Relaxed structures: PtAu7

One point defect at a time was put into PtAu7: Pt vacancy; Au-on-Pt antisite; Au vacancy (next to 10 Au and 2 Pt). The perfect cell has 32 atoms. Its lattice was held, and the atoms relaxed.

A neutral Pt vacancy in PtAu7 (Fm-3m), 32-atom cell, relaxed in r2SCAN:
{"group": "Pm-3m", "cell": {"a": 8.195}, "sites": [["Au", "1b", 0.5, 0.5, 0.5], ["Au", "3d", 0, 0, 0.5], ["Au", "12i", 0, 0.2468, 0.2468], ["Au", "12j", 0.2493, 0.2493, 0.5], ["Pt", "3c", 0, 0.5, 0.5]]}

A neutral Pt vacancy in PtAu7 (Fm-3m), 32-atom cell, relaxed in PBEsol:
{"group": "Pm-3m", "cell": {"a": 8.116}, "sites": [["Au", "1b", 0.5, 0.5, 0.5], ["Au", "3d", 0, 0, 0.5], ["Au", "12i", 0, 0.2469, 0.2469], ["Au", "12j", 0.2493, 0.2493, 0.5], ["Pt", "3c", 0, 0.5, 0.5]]}

A neutral Au-on-Pt antisite in PtAu7 (Fm-3m), 32-atom cell, relaxed in r2SCAN:
{"group": "Pm-3m", "cell": {"a": 8.195}, "sites": [["Au", "1a", 0, 0, 0], ["Au", "1b", 0.5, 0.5, 0.5], ["Au", "3d", 0, 0, 0.5], ["Au", "12i", 0, 0.2515, 0.2515], ["Au", "12j", 0.2504, 0.2504, 0.5], ["Pt", "3c", 0, 0.5, 0.5]]}

A neutral Au-on-Pt antisite in PtAu7 (Fm-3m), 32-atom cell, relaxed in PBEsol:
{"group": "Pm-3m", "cell": {"a": 8.116}, "sites": [["Au", "1a", 0, 0, 0], ["Au", "1b", 0.5, 0.5, 0.5], ["Au", "3d", 0, 0, 0.5], ["Au", "12i", 0, 0.2514, 0.2514], ["Au", "12j", 0.2503, 0.2503, 0.5], ["Pt", "3c", 0, 0.5, 0.5]]}

A neutral Au vacancy (next to 10 Au and 2 Pt) in PtAu7 (Fm-3m), 32-atom cell, relaxed in r2SCAN:
{"group": "Cmmm", "cell": {"a": 11.589, "b": 11.589, "c": 8.195}, "sites": [["Au", "2a", 0, 0, 0], ["Au", "2c", 0, 0.5, 0.5], ["Au", "2d", 0, 0, 0.5], ["Au", "4e", 0.25, 0.25, 0], ["Au", "4f", 0.25, 0.25, 0.5], ["Au", "4g", 0.2444, 0.5, 0], ["Au", "4j", 0, 0.2512, 0.5], ["Au", "16r", 0.1214, 0.3769, 0.2428], ["Au", "16r", 0.1266, 0.125, 0.2506], ["Pt", "4h", 0.2472, 0.5, 0.5], ["Pt", "4i", 0, 0.2478, 0]]}

A neutral Au vacancy (next to 10 Au and 2 Pt) in PtAu7 (Fm-3m), 32-atom cell, relaxed in PBEsol:
{"group": "Cmmm", "cell": {"a": 11.477, "b": 11.477, "c": 8.116}, "sites": [["Au", "2a", 0, 0, 0], ["Au", "2c", 0, 0.5, 0.5], ["Au", "2d", 0, 0, 0.5], ["Au", "4e", 0.25, 0.25, 0], ["Au", "4f", 0.25, 0.25, 0.5], ["Au", "4g", 0.245, 0.5, 0], ["Au", "4j", 0, 0.2512, 0.5], ["Au", "16r", 0.1217, 0.3769, 0.2433], ["Au", "16r", 0.1264, 0.125, 0.2504], ["Pt", "4h", 0.2473, 0.5, 0.5], ["Pt", "4i", 0, 0.2486, 0]]}
